U3Ga5 (Cmmm)

The starting structure is Crystallography Open Database 1523447.

The geometry is from PBEsol (420 eV cutoff) under symmetry constraints. Values from the machine-learned potential PET-OMat-S, r2SCAN and the hybrid HSE06 follow a separate relaxation.

Computing times, on virtual CPUs of a shared AMD EPYC server
Method | k-points | One run
PBEsol | 6×6×9 | 38 s on 2 CPUs
r2SCAN | 6×6×9 | 50 s on 2 CPUs
HSE06 | 6×6×9 | 2.6 min on 16 CPUs
PET-OMat-S | n/a | under 1 s on 1 CPU
One run is the wall time to compute the 8-atom cell from scratch, at fixed geometry with those k-points, plus any analysis of its bands, orbitals and charges, which differs between methods.

Spin-orbit coupling is strong in a 5f shell, and a method leaves it out unless its name or settings say otherwise. Spin-orbit coupling splits 5f bands by about 1 eV, so the gaps, masses and densities of states of a method without it are rough. PBEsol: Without a Hubbard U, the 5f levels lie too near the Fermi level, and PBEsol's volumes for magnetic 5f compounds are typically 4 to 5% below the measured ones. HSE06 tends to make a metal's bands too wide and its moments too large, so a GGA is often nearer to measurement. The density of states is a broadened average over interpolated bands, and can be 20% or more from the value at the Fermi level itself.

The crystal is orthorhombic (Cmmm). Its primitive cell in POSCAR format:
U3Ga5
1.0
4.0242 -4.5346 0
4.0242 4.5346 0
0 0 3.8604
Ga U
5 3
Direct
0 0.5 0.5
0.5 0 0.5
0.7717 0.2283 0
0.2283 0.7717 0
0 0 0.5
0.5 0.5 0.5
0.2814 0.2814 0
0.7186 0.7186 0

Property | PBEsol | PET-OMat-S | r2SCAN | HSE06
Formation energy (eV/atom) | −0.177 | −0.171 | −0.180 | −0.198
Bulk modulus (GPa) | 127 | 82 | 122 | n/a
Density of states within 0.4 eV of E_F (states/eV per atom) | 1.57 | n/a | 1.42 | 0.84
Shear modulus (GPa) | 76 | 53 | 54 | n/a

At 0 K, PBEsol finds no imaginary vibration at the zone centre, though HSE06 finds a vibration that is very soft or unstable.